Tetragonal Mo3Ru2Cu from first principles

This crystal was built from Ti3Ru2Cu (P4/mmm) by replacing Ti by Mo.

How was it computed?
Structure relaxed by r2SCAN in our DFT code. Relaxed separately: PBEsol (our DFT code).

Computing times, on virtual CPUs of a shared AMD EPYC server
Method | k-points | One run
r2SCAN (our DFT code) | 13×13×4 | 58 s on 1 CPU
PBEsol (our DFT code) | 13×13×4 | 42 s on 1 CPU
OFR2 (VASP) | 13×13×4 | not given
TPSS (VASP) | 13×13×4 | not given
HSE06 (our DFT code) | 11×11×3 | 43 s on 4 CPUs
HSE12 (our DFT code) | 11×11×3 | 55 s on 4 CPUs
One run is the wall time to compute the 6-atom cell from scratch, at fixed geometry with those k-points, plus any analysis of its bands, orbitals and charges, which differs between methods.

The cell's proportions changed by 39% as it relaxed. The plasma energy is the unscreened one, from the bands' slopes on the Fermi surface, which was sampled on a fine grid of its own, and not on the k-mesh. It is not the plasmon's energy, which is shifted by transitions between bands. Among metals that have been measured, Drude fits to optical data mostly come within 10% of such values for simple and noble metals. They are up to about 40% lower for transition metals and their compounds, and lower still for strongly correlated ones. The mean over directions is a root mean square, and can be far from the value in any one direction: here the values in the basal plane and along c differ by a factor of up to 1.6. The resistivity is only the part that phonons cause in a perfect, ordered crystal, by the Boltzmann equation with harmonic phonons and no thermal expansion. In tests, half of 74 compounds measured 1.1 to 2 times r2SCAN's value, or 1.2 to 2.1 times PBEsol's, in part from their defects. A quarter measured more, carbides often several times as much, and a few about a third less than was computed. The mean over directions is the inverse of the mean conductivity, and is near a polycrystal's value.

Where are the atoms?
Tetragonal, P4/mmm (No. 123), with a = 2.744 Å, c = 11.390 Å
Mo 1a (0, 0, 0), 2g (0, 0, 0.3343)
Cu 1d (1/2, 1/2, 1/2)
Ru 2h (1/2, 1/2, 0.1710)

What does the calculation predict?
Method | Formation energy (eV/atom) | Volume per atom (Å³) | Resistivity from phonons at 300 K (mean over directions), in μΩ cm | Drude plasma energy (mean over directions), in eV
r2SCAN | 0.162 | 14.29 | 20.3 | 7.23
PBEsol | 0.142 | 14.06 | 17.9 | 7.24

It has no band gap in r2SCAN, and the states at the Fermi level are mainly Mo d and Ru d. It has none in HSE06 or HSE12 either.

What is known of its stability?
At 0 K, r2SCAN finds no imaginary vibration in a supercell of 300 atoms. In r2SCAN it is unstable against its elements.